Ru5Pt3 (Amm2)

This crystal was built from Ru5Rh3 (Amm2; itself made from Ru by substitution) by replacing Rh by Pt.

Method
The DFT code relaxed the cell in r2SCAN, with the DFT code's soft PAW datasets, plane waves to 500 eV, Gaussian smearing of 0.1 eV. A copy was also relaxed with the hybrid HSE06.

Computing times, on virtual CPUs of a shared AMD EPYC server
Method | k-points | One run
r2SCAN | 10×9×9 | 2.8 min on 1 CPU
r2SCAN+SOC | 10×9×9 | 1.7 min on 4 CPUs
HSEsol | 8×7×7 | 59 s on 8 CPUs
HSE06 | 8×7×7 | 74 s on 8 CPUs
One run is the wall time to compute the 8-atom cell from scratch, at fixed geometry with those k-points, plus any analysis of its bands, orbitals and charges, which differs between methods.

The resistivity is only the part that phonons cause in a perfect, ordered crystal, by the Boltzmann equation with harmonic phonons and no thermal expansion. In tests, half of 74 compounds measured 1.1 to 2 times r2SCAN's value, or 1.2 to 2.1 times PBEsol's, in part from their defects. A quarter measured more, carbides often several times as much, and a few about a third less than was computed. Spin-orbit coupling is left out, and can matter with Pt: in tests with Ta, W, Re, Ir and Pt, leaving it out put the resistivity 4 to 36% low. The mean over directions is the inverse of the mean conductivity, and is near a polycrystal's value. HSE06 tends to make a metal's bands too wide and its moments too large, so a GGA is often nearer to measurement.

Structure
data_Ru5Pt3
_symmetry_space_group_name_H-M 'Amm2'
_symmetry_Int_Tables_number 38
_cell_length_a 4.363
_cell_length_b 5.484
_cell_length_c 9.467
_cell_angle_alpha 90
_cell_angle_beta 90
_cell_angle_gamma 90
loop_
_atom_site_label
_atom_site_fract_x
_atom_site_fract_y
_atom_site_fract_z
Ru1 0.5 0.2523 0.0804
Ru2 0 0.2513 0.418
Ru3 0.5 0 0.834
Pt1 0 0 0.1655
Pt2 0.5 0 0.334
Pt3 0 0 0.6697

Stability
At 0 K, r2SCAN finds no imaginary vibration in a supercell of 96 atoms. In r2SCAN it is unstable against its elements.

Properties
Property | Method and value
Formation energy (eV/atom) | r2SCAN gives 0.074, HSE06 gives 0.115
Volume per atom (Å³) | r2SCAN gives 14.16, HSE06 gives 13.91
Resistivity from phonons at 300 K (mean over directions), in μΩ cm | r2SCAN gives 23.5

It has no band gap in r2SCAN, and the states at the Fermi level are mainly Ru d and Pt d. It has none in HSEsol or HSE06 either.